Relaxed structures: In2O3

Biaxial strain was applied to In2O3 in the (0001) plane. Positive strain is tensile. The atoms and the rest of the lattice relaxed, so that the only stress is the imposed one.

In2O3 (R-3c), -1.5% biaxial strain in the (0001) plane, relaxed in PBEsol (VASP):
{"group": "R-3c", "cell": {"a": 5.435, "c": 14.792}, "sites": [["In", "12c", 0, 0, 0.1439], ["O", "18e", 0, 0.2962, 0.75]]}

In2O3 (R-3c), +1.5% biaxial strain in the (0001) plane, relaxed in PBEsol (VASP):
{"group": "R-3c", "cell": {"a": 5.601, "c": 14.319}, "sites": [["In", "12c", 0, 0, 0.1414], ["O", "18e", 0, 0.2958, 0.75]]}

In2O3 (R-3c), +3% biaxial strain in the (0001) plane, relaxed in PBEsol (VASP):
{"group": "R-3c", "cell": {"a": 5.684, "c": 14.102}, "sites": [["In", "12c", 0, 0, 0.1403], ["O", "18e", 0, 0.2959, 0.75]]}

In2O3 (R-3c), +3% biaxial strain in the (0001) plane, other dimensions held, relaxed in PBEsol (VASP):
{"group": "R-3c", "cell": {"a": 5.684, "c": 14.55}, "sites": [["In", "12c", 0, 0, 0.1422], ["O", "18e", 0, 0.2962, 0.75]]}
